Lu2In3Zn3 (Pmm2)

Lu2In3Zn3 was derived from Lu2In3Ga3 (Pmm2; itself made from LuIn3 by substitution) by replacing Ga by Zn.

GPAW relaxed the cell in PBE, with GPAW's PBE PAW data sets, plane waves to 550 eV, Gaussian smearing of 0.1 eV. A copy was also relaxed with the machine-learned potential PET-OMAD-S.

Computing times, on virtual CPUs of a shared server
Method | k-points | One run
PBE (GPAW) | 9×6×6 | 7.2 min on 8 CPUs
PET-OMAD-S | n/a | under 1 s on 1 CPU
One run is the wall time to compute the 8-atom cell from scratch, at fixed geometry with those k-points, plus any analysis of its bands, orbitals and charges, which differs between methods.

The density of states is a broadened average over interpolated bands, and can be 20% or more from the value at the Fermi level itself. In a related crystal, the density of states at E_F still moved on a denser k-mesh.

The crystal is orthorhombic (Pmm2). Its primitive cell in POSCAR format:
Lu2In3Zn3
1.0
4.3154 0 0
0 6.2666 0
0 0 6.2402
Zn In Lu
3 3 2
Direct
0.5 0.7269 0.2363
0 0.5 0.0142
0.5 0.2731 0.2363
0.5 0.7426 0.7622
0.5 0.2574 0.7622
0 0 0.4892
0 0 0.0087
0 0.5 0.4909

At 0 K, PET-OMAD-S finds no imaginary vibration in a supercell of 64 atoms.

Property | PBE | PET-OMAD-S
Formation energy (eV/atom) | −0.276 | −0.291
Volume per atom (Å³) | 21.09 | 20.25
Bulk modulus (GPa) | n/a | 67
Density of states at E_F (states/eV per atom) | 0.41 | n/a

It has no band gap in PBE.